Relaxed structures: SnWS2TeSe

One point defect at a time was put into SnWS2TeSe: Se vacancy; Te-on-Se antisite; Te-on-Sn antisite. The perfect cell has 24 atoms. Its lattice was held, and the atoms relaxed.

A neutral Se vacancy in SnWS2TeSe (P3m1), 24-atom cell, relaxed in rVV10:
{"group": "P3m1", "cell": {"a": 7.157, "c": 12.765}, "sites": [["S", "1a", 0, 0, 0.6179], ["S", "1b", "1/3", "2/3", 0.3597], ["S", "3d", 0.0017, 0.5008, 0.6185], ["S", "3d", 0.3481, 0.1741, 0.4008], ["Se", "3d", 0.2898, 0.1449, 0.1158], ["Sn", "1a", 0, 0, 0.2935], ["Sn", "3d", 0.5126, 0.0252, 0.2605], ["Te", "1a", 0, 0, 0.8734], ["Te", "3d", 0, 0.5, 0.8762], ["W", "1b", "1/3", "2/3", 0.7296], ["W", "3d", 0.3341, 0.167, 0.7291]]}

A neutral Te-on-Se antisite in SnWS2TeSe (P3m1), 24-atom cell, relaxed in rVV10:
{"group": "P3m1", "cell": {"a": 7.157, "c": 12.765}, "sites": [["S", "1a", 0, 0, 0.4172], ["S", "1c", "2/3", "1/3", 0.617], ["S", "3d", 0.1684, 0.3369, 0.6159], ["S", "3d", 0.5142, 0.0285, 0.3926], ["Se", "3d", 0.0365, 0.5182, 0.1098], ["Sn", "1c", "2/3", "1/3", 0.2205], ["Sn", "3d", 0.1659, 0.3319, 0.2914], ["Te", "1a", 0, 0, 0.1257], ["Te", "1c", "2/3", "1/3", 0.8749], ["Te", "3d", 0.1655, 0.331, 0.8711], ["W", "1a", 0, 0, 0.7233], ["W", "3d", 0.5007, 0.0013, 0.7263]]}

A neutral Te-on-Sn antisite in SnWS2TeSe (P3m1), 24-atom cell, relaxed in rVV10:
{"group": "P3m1", "cell": {"a": 7.157, "c": 12.765}, "sites": [["S", "1a", 0, 0, 0.4197], ["S", "1c", "2/3", "1/3", 0.6154], ["S", "3d", 0.1676, 0.3352, 0.6154], ["S", "3d", 0.5111, 0.0222, 0.3947], ["Se", "1a", 0, 0, 0.1507], ["Se", "3d", 0.0372, 0.5186, 0.1059], ["Sn", "3d", 0.1656, 0.3313, 0.2952], ["Te", "1c", "2/3", "1/3", 0.1966], ["Te", "1c", "2/3", "1/3", 0.8719], ["Te", "3d", 0.1654, 0.3308, 0.8708], ["W", "1a", 0, 0, 0.7236], ["W", "3d", 0.5003, 0.0005, 0.7253]]}
